Relaxed structures: VW2CN2

In VW2CN2, one W atom in 8 was replaced by Zr or Mo. All runs used one cell of 24 atoms, in which the atoms and the lattice relaxed.

VW2CN2 (P-6m2), relaxed in HSE06:
{"group": "P-6m2", "cell": {"a": 2.841, "c": 8.23}, "sites": [["C", "1d", "1/3", "2/3", 0.5], ["N", "2h", "1/3", "2/3", 0.1602], ["V", "1e", "2/3", "1/3", 0], ["W", "2i", "2/3", "1/3", 0.3289]]}

Zr substituting for W in VW2CN2 (P-6m2), 1 in 8, relaxed in r2SCAN:
{"group": "P3m1", "cell": {"a": 5.745, "c": 8.323}, "sites": [["C", "1a", 0, 0, 0.5005], ["C", "3d", 0.0066, 0.5033, 0.5069], ["N", "1a", 0, 0, 0.1631], ["N", "1a", 0, 0, 0.8409], ["N", "3d", 0.0016, 0.5008, 0.8394], ["N", "3d", 0.0089, 0.5045, 0.1532], ["V", "1c", "2/3", "1/3", 0.9975], ["V", "3d", 0.1686, 0.3372, 0.9995], ["W", "1c", "2/3", "1/3", 0.6706], ["W", "3d", 0.166, 0.3321, 0.33], ["W", "3d", 0.1675, 0.3351, 0.6716], ["Zr", "1c", "2/3", "1/3", 0.3256]]}

Zr substituting for W in VW2CN2 (P-6m2), 1 in 8, relaxed in PBEsol:
{"group": "P3m1", "cell": {"a": 5.715, "c": 8.285}, "sites": [["C", "1a", 0, 0, 0.5005], ["C", "3d", 0.0066, 0.5033, 0.5064], ["N", "1a", 0, 0, 0.162], ["N", "1a", 0, 0, 0.8417], ["N", "3d", 0.0013, 0.5007, 0.8402], ["N", "3d", 0.0088, 0.5044, 0.1529], ["V", "1c", "2/3", "1/3", 0.9978], ["V", "3d", 0.1684, 0.3367, 0.9995], ["W", "1c", "2/3", "1/3", 0.6709], ["W", "3d", 0.1662, 0.3325, 0.3294], ["W", "3d", 0.1674, 0.3349, 0.6721], ["Zr", "1c", "2/3", "1/3", 0.3255]]}

Zr substituting for W in VW2CN2 (P-6m2), 1 in 8, relaxed in r2SCAN+SOC:
{"group": "P3m1", "cell": {"a": 5.743, "c": 8.323}, "sites": [["C", "1a", 0, 0, 0.5005], ["C", "3d", 0.0065, 0.5033, 0.5069], ["N", "1a", 0, 0, 0.163], ["N", "1a", 0, 0, 0.8409], ["N", "3d", 0.0016, 0.5008, 0.8394], ["N", "3d", 0.0089, 0.5045, 0.1532], ["V", "1c", "2/3", "1/3", 0.9975], ["V", "3d", 0.1686, 0.3372, 0.9995], ["W", "1c", "2/3", "1/3", 0.6706], ["W", "3d", 0.1661, 0.3321, 0.33], ["W", "3d", 0.1675, 0.3351, 0.6715], ["Zr", "1c", "2/3", "1/3", 0.3256]]}

Zr substituting for W in VW2CN2 (P-6m2), 1 in 8, relaxed in HSE06:
{"group": "P3m1", "cell": {"a": 5.713, "c": 8.278}, "sites": [["C", "1a", 0, 0, 0.5004], ["C", "3d", 0.0064, 0.5032, 0.5068], ["N", "1a", 0, 0, 0.1624], ["N", "1a", 0, 0, 0.8414], ["N", "3d", 0.0019, 0.5009, 0.84], ["N", "3d", 0.0088, 0.5044, 0.1528], ["V", "1c", "2/3", "1/3", 0.9976], ["V", "3d", 0.1687, 0.3373, 0.9995], ["W", "1c", "2/3", "1/3", 0.671], ["W", "3d", 0.166, 0.332, 0.3296], ["W", "3d", 0.1676, 0.3351, 0.6718], ["Zr", "1c", "2/3", "1/3", 0.3255]]}

Mo substituting for W in VW2CN2 (P-6m2), 1 in 8, relaxed in r2SCAN:
{"group": "P3m1", "cell": {"a": 5.706, "c": 8.282}, "sites": [["C", "1a", 0, 0, 0.4996], ["C", "3d", 0.0007, 0.5003, 0.5004], ["Mo", "1c", "2/3", "1/3", 0.3292], ["N", "1a", 0, 0, 0.161], ["N", "1a", 0, 0, 0.8398], ["N", "3d", 0.0021, 0.5011, 0.1596], ["N", "3d", 0.5001, 0.0001, 0.8395], ["V", "1c", "2/3", "1/3", 0.0009], ["V", "3d", 0.1671, 0.3342, 0.0001], ["W", "1c", "2/3", "1/3", 0.6704], ["W", "3d", 0.1668, 0.3336, 0.6706], ["W", "3d", 0.1669, 0.3337, 0.3295]]}

Mo substituting for W in VW2CN2 (P-6m2), 1 in 8, relaxed in PBEsol:
{"group": "P3m1", "cell": {"a": 5.677, "c": 8.248}, "sites": [["C", "1a", 0, 0, 0.4996], ["C", "3d", 0.0004, 0.5002, 0.5002], ["Mo", "1c", "2/3", "1/3", 0.3289], ["N", "1a", 0, 0, 0.16], ["N", "1a", 0, 0, 0.8408], ["N", "3d", 0.0018, 0.5009, 0.1589], ["N", "3d", 0.5, 0.0001, 0.8406], ["V", "1c", "2/3", "1/3", 0.0009], ["V", "3d", 0.167, 0.334, 0.0001], ["W", "1c", "2/3", "1/3", 0.6709], ["W", "3d", 0.1668, 0.3335, 0.671], ["W", "3d", 0.1669, 0.3337, 0.329]]}

Mo substituting for W in VW2CN2 (P-6m2), 1 in 8, relaxed in r2SCAN+SOC:
{"group": "P3m1", "cell": {"a": 5.704, "c": 8.283}, "sites": [["C", "1a", 0, 0, 0.4996], ["C", "3d", 0.0007, 0.5003, 0.5003], ["Mo", "1c", "2/3", "1/3", 0.3293], ["N", "1a", 0, 0, 0.1608], ["N", "1a", 0, 0, 0.8399], ["N", "3d", 0.0021, 0.5011, 0.1595], ["N", "3d", 0.5001, 0.0001, 0.8397], ["V", "1c", "2/3", "1/3", 0.0008], ["V", "3d", 0.167, 0.334, 0.0001], ["W", "1c", "2/3", "1/3", 0.6704], ["W", "3d", 0.1667, 0.3335, 0.6705], ["W", "3d", 0.1669, 0.3339, 0.3295]]}

Mo substituting for W in VW2CN2 (P-6m2), 1 in 8, relaxed in HSE06:
{"group": "P3m1", "cell": {"a": 5.679, "c": 8.226}, "sites": [["C", "1a", 0, 0, 0.4996], ["C", "3d", 0.0003, 0.5002, 0.5002], ["Mo", "1c", "2/3", "1/3", 0.3287], ["N", "1a", 0, 0, 0.1608], ["N", "1a", 0, 0, 0.8399], ["N", "3d", 0.0016, 0.5008, 0.1595], ["N", "3d", 0.5001, 0.0003, 0.8399], ["V", "1c", "2/3", "1/3", 0.001], ["V", "3d", 0.1675, 0.3349, 0.0002], ["W", "1c", "2/3", "1/3", 0.6707], ["W", "3d", 0.1668, 0.3336, 0.3289], ["W", "3d", 0.1668, 0.3337, 0.671]]}
